Monoclinic Ti5MoIr6 from first principles

This crystal was derived from W5MoIr6 (Pm; itself made from WIr by substitution) by replacing W by Ti.

Method
Our DFT code relaxed the cell in PBEsol, with our DFT code's soft PAW datasets, plane waves to 420 eV, Gaussian smearing of 0.1 eV. A copy was also relaxed with the machine-learned potential PET-OMat-S.

Computing times, on virtual CPUs of a shared Intel Xeon (Granite Rapids) server
Method | k-points | One run
PBEsol (our DFT code) | 6×7×5 | 4.2 min on 1 CPU
revTPSS (VASP) | 6×7×5 | not given
PET-OMat-S | n/a | under 1 s on 1 CPU
One run is the wall time to compute the 12-atom cell from scratch, at fixed geometry with those k-points, plus any analysis of its bands, orbitals and charges, which differs between methods.

The density of states is a broadened average over interpolated bands, and can be 20% or more from the value at the Fermi level itself.

Structure
data_Ti5MoIr6
_symmetry_space_group_name_H-M 'Pm'
_symmetry_Int_Tables_number 6
_cell_length_a 5.409
_cell_length_b 4.433
_cell_length_c 7.417
_cell_angle_alpha 90
_cell_angle_beta 97.77
_cell_angle_gamma 90
loop_
_atom_site_label
_atom_site_fract_x
_atom_site_fract_y
_atom_site_fract_z
Mo1 0.1155 0 0.934
Ti1 0.4407 0 0.241
Ti2 0.8587 0.5 0.082
Ti3 0.5542 0.5 0.7469
Ti4 0.8424 0 0.6073
Ti5 0.1684 0.5 0.4037
Ir1 0.6343 0 0.9349
Ir2 0.3701 0.5 0.0522
Ir3 0.3406 0 0.5846
Ir4 0.0654 0.5 0.728
Ir5 0.9454 0 0.2723
Ir6 0.6643 0.5 0.4131

Stability
At 0 K, PET-OMat-S finds no imaginary vibration in a supercell of 48 atoms.

Properties
Method | Formation energy (eV/atom) | Volume per atom (Å³) | Bulk modulus (GPa) | Density of states within 0.4 eV of E_F (states/eV per atom)
PBEsol | −0.723 | 14.68 | n/a | 0.73
PET-OMat-S | −0.739 | 15.18 | 219 | n/a

It has no band gap in PBEsol, and the states at the Fermi level are mainly Ti d and Ir d.